Relaxed structures: Ga2Al3As3Sb2

One point defect at a time was put into Ga2Al3As3Sb2: As vacancy (site 3 of 3); Sb vacancy (next to 4 Al). The perfect cell has 30 atoms. Its lattice was held, and the atoms relaxed.

Ga2Al3As3Sb2 (Cm), relaxed in PBEsol (VASP):
{"group": "Cm", "cell": {"a": 7.192, "b": 4.152, "c": 17.145, "beta": 98.04}, "sites": [["Al", "2a", 0.1003, 0.5, 0.8001], ["Al", "2a", 0.1939, 0, 0.583], ["Al", "2a", 0.4016, 0, 0.2051], ["As", "2a", 0.1465, 0, 0.4387], ["As", "2a", 0.2496, 0.5, 0.249], ["As", "2a", 0.3533, 0, 0.0601], ["Ga", "2a", 0.0053, 0, 0.0161], ["Ga", "2a", 0.2983, 0.5, 0.3941], ["Sb", "2a", 0.0475, 0.5, 0.6438], ["Sb", "2a", 0.4537, 0.5, 0.86]]}

A neutral As vacancy (site 3 of 3) in Ga2Al3As3Sb2 (Cm), 30-atom cell, relaxed in PBEsol (VASP):
29
Lattice="6.2284 -3.596 0 6.2284 3.596 0 -2.0761 1.1987 16.9769" pbc="T T T"
Sb -0.002 0.05 2.443
Sb 4.108 -0.024 2.443
Sb 8.341 -0.021 2.422
Al 6.231 -1.124 3.517
Al 4.208 2.365 3.513
Al 8.242 2.358 3.517
Sb 6.231 -0.935 6.225
Sb 4.381 2.265 6.22
Sb 8.077 2.263 6.225
Al 4.155 -2.398 6.986
Al 2.079 1.197 6.986
Al 6.229 1.199 8.136
As 4.153 -2.397 9.427
As 2.076 1.198 9.427
Ga 4.258 0.06 10.047
Ga 6.229 3.474 10.047
Ga 8.207 0.056 10.054
As 4.185 0.023 12.575
As 8.274 0.018 12.58
As 6.225 3.556 12.575
Al 2.085 -1.193 13.374
Al 6.228 -1.209 13.374
Al 4.145 2.401 13.396
As 2.085 -1.19 15.889
As 6.226 -1.211 15.889
As 4.143 2.403 15.923
Ga 4.151 -2.383 16.717
Ga 2.063 1.193 16.717
Ga 6.239 1.192 16.688

A neutral Sb vacancy (next to 4 Al) in Ga2Al3As3Sb2 (Cm), 30-atom cell, spin-polarized, relaxed in PBEsol (VASP):
29
Lattice="6.2284 -3.596 0 6.2284 3.596 0 -2.0761 1.1987 16.9769" pbc="T T T"
Sb 8.357 -0.03 2.503
Sb 4.139 0.103 2.499
Sb 6.132 3.556 2.499
Al 2.062 -1.182 3.444
Al 6.207 -1.195 3.444
Al 4.124 2.414 3.83
Sb 6.194 -1.264 6.106
Sb 2.116 -1.136 6.106
Al 10.305 0.68 6.893
Al 5.95 1.359 6.931
Al 2.487 1.524 6.893
As 10.378 1.143 9.383
As 2.123 1.229 9.383
As 6.216 1.206 9.416
Ga 4.156 0.001 10.18
Ga 8.33 -0.014 10.233
Ga 6.23 3.592 10.18
As 0.017 0.008 12.691
As 4.154 -0.018 12.691
As 8.297 0.004 12.731
Al 2.078 -1.191 13.5
Al 6.223 -1.204 13.5
Al 4.164 2.39 13.47
As 2.073 -1.185 16
As 6.215 -1.203 16
As 4.16 2.393 15.978
Ga 2.075 1.236 16.773
Ga 6.249 1.187 16.774
Ga 10.348 1.181 16.773
